Crystal record: Nb5B2P (I4/mcm)

The starting structure is a calculated one from the Open Quantum Materials Database.

The geometry is from r2SCAN (our DFT code, 500 eV cutoff) under symmetry constraints. Values from PBEsol (our DFT code), the machine-learned potential PET-OMat-S and the hybrid HSE06 (our DFT code) follow a separate relaxation.

Computing times, on virtual CPUs of a shared AMD EPYC server
Method | k-points | One run
r2SCAN (our DFT code) | 7×7×7 | 89 s on 1 CPU
r2SCAN (VASP) | 7×7×7 | not given
PBEsol (our DFT code) | 7×7×7 | 62 s on 1 CPU
MN15-L (VASP) | 7×7×7 | not given
r2SCAN+SOC (our DFT code) | 7×7×7 | 65 s on 8 CPUs
HSE06 (our DFT code) | 7×7×7 | 89 s on 16 CPUs
PET-OMat-S | n/a | under 1 s on 1 CPU
One run is the wall time to compute the 16-atom cell from scratch, at fixed geometry with those k-points, plus any analysis of its bands, orbitals and charges, which differs between methods.

The formation energy's elemental references include orthorhombic P. HSE06 tends to make a metal's bands too wide and its moments too large, so a GGA is often nearer to measurement. The density of states is a broadened average over interpolated bands, and can be 20% or more from the value at the Fermi level itself.

Tetragonal, I4/mcm (No. 140), with a = 6.205 Å, c = 11.528 Å
B 8h (0.113, 0.387, 0)
P 4a (0, 0, 1/4)
Nb 4c (0, 0, 0), 16l (0.332, 0.168, 0.1400)

At 0 K, PBEsol finds no imaginary vibration at the zone centre.

Property | r2SCAN | PBEsol | PET-OMat-S | HSE06
Formation energy (eV/atom) | −0.855 | −0.842 | −0.743 | −0.949
Bulk modulus (GPa) | n/a | 245 | 221 | 252
Density of states within 0.4 eV of E_F (states/eV per atom) | 0.26 | 0.30 | n/a | 0.20
Shear modulus (GPa) | n/a | 168 | 149 | 182